Relaxed structures: PtNi6

In PtNi6, the spins of the Ni atoms were started parallel, alternating in sign from one plane of Ni to the next, or absent. Indices refer to the conventional cell of the ordered crystal (C2/m). On the cubic axes of the simpler crystal in which Ni and Pt aren't told apart, (010) is of the type {110}. The atoms, the lattice and the sizes of the moments relaxed in each state.

PtNi6 (C2/m), spins ferromagnetic, relaxed in LDA (VASP):
{"group": "C2/m", "cell": {"a": 10.608, "b": 2.537, "c": 6.052, "beta": 111.0}, "sites": [["Ni", "4i", 0.0722, 0.5, 0.2035], ["Ni", "4i", 0.1459, 0, 0.9331], ["Ni", "4i", 0.2212, 0.5, 0.6478], ["Pt", "2c", 0, 0, 0.5]]}

PtNi6 (C2/m), spins alternating (010) planes, relaxed in LDA (VASP):
{"group": "C2/m", "cell": {"a": 10.515, "b": 2.545, "c": 6.035, "beta": 110.55}, "sites": [["Ni", "4i", 0.0727, 0.5, 0.2037], ["Ni", "4i", 0.1454, 0, 0.9322], ["Ni", "4i", 0.2214, 0.5, 0.6484], ["Pt", "2c", 0, 0, 0.5]]}

PtNi6 (C2/m), no spin, relaxed in LDA (VASP):
{"group": "C2/m", "cell": {"a": 10.499, "b": 2.547, "c": 6.035, "beta": 110.48}, "sites": [["Ni", "4i", 0.0726, 0.5, 0.2036], ["Ni", "4i", 0.1453, 0, 0.932], ["Ni", "4i", 0.2215, 0.5, 0.6485], ["Pt", "2c", 0, 0, 0.5]]}

PtNi6 (C2/m), no spin, relaxed in PBE (CP2K):
{"group": "C2/m", "cell": {"a": 10.842, "b": 2.61, "c": 6.209, "beta": 110.73}, "sites": [["Ni", "4i", 0.0728, 0.5, 0.2056], ["Ni", "4i", 0.1448, 0, 0.9321], ["Ni", "4i", 0.2206, 0.5, 0.6482], ["Pt", "2c", 0, 0, 0.5]]}
